Ta2W3Mn (R-3m)

This crystal was modelled from Ta2V3Co (R-3m) by replacing Co by Mn, then replacing V by W.

Method
The geometry is from r2SCAN (our DFT code, 500 eV cutoff) under symmetry constraints. Single-point runs followed with PBEsol+SOC (VASP). Values from the hybrid HSE06 (our DFT code) and PBEsol (our DFT code) follow a separate relaxation.

Computing times, on virtual CPUs of a shared AMD EPYC server
Method | k-points | One run
r2SCAN (our DFT code) | 9×9×9 | 90 s on 1 CPU
r2SCAN (GPAW) | 9×9×9 | not given
PBEsol (our DFT code) | 9×9×9 | 55 s on 1 CPU
PBEsol+SOC (VASP) | 9×9×9 | not given
r2SCAN+rVV10 (our DFT code) | 9×9×9 | 69 s on 1 CPU
HSE06 (our DFT code) | 7×7×7 | 50 s on 8 CPUs
One run is the wall time to compute the 6-atom cell from scratch, at fixed geometry with those k-points, plus any analysis of its bands, orbitals and charges, which differs between methods.

r2SCAN tends to overstate a metal's moments. The formation energy's elemental references include antiferromagnetic fcc Mn. HSE06 tends to make a metal's bands too wide and its moments too large, so a GGA is often nearer to measurement. The density of states is a broadened average over interpolated bands, and can be 20% or more from the value at the Fermi level itself. The spins were started parallel, and another order may lie lower.

Structure
data_Ta2W3Mn
_symmetry_space_group_name_H-M 'R-3m'
_symmetry_Int_Tables_number 166
_cell_length_a 5.187
_cell_length_b 5.187
_cell_length_c 12.734
_cell_angle_alpha 90
_cell_angle_beta 90
_cell_angle_gamma 120
loop_
_atom_site_label
_atom_site_fract_x
_atom_site_fract_y
_atom_site_fract_z
W1 0 0.5 0.5
Mn1 0 0 0
Ta1 0 0 0.3752

Properties
Formation energy (eV/atom): r2SCAN gives 0.048, PBEsol gives 0.029
Spin moment per atom (μB): r2SCAN gives 0.45, HSE06 gives 0.56, PBEsol gives 0.19, PBEsol+SOC gives 0.17
Volume per atom (Å³): r2SCAN gives 16.48, PBEsol gives 15.97
Bulk modulus (GPa): PBEsol gives 261
Density of states at E_F (states/eV per atom): r2SCAN gives 0.78, HSE06 gives 0.59, PBEsol gives 1.09, PBEsol+SOC gives 1.08
Shear modulus (GPa): PBEsol gives 84
Debye temperature from elasticity (K): PBEsol gives 297

It has no band gap in r2SCAN, and the states at the Fermi level are mainly W d, Ta d and Mn d. It has none in HSE06 either.

Stability
At 0 K, r2SCAN finds no imaginary vibration at the zone centre. In r2SCAN it is unstable against its elements.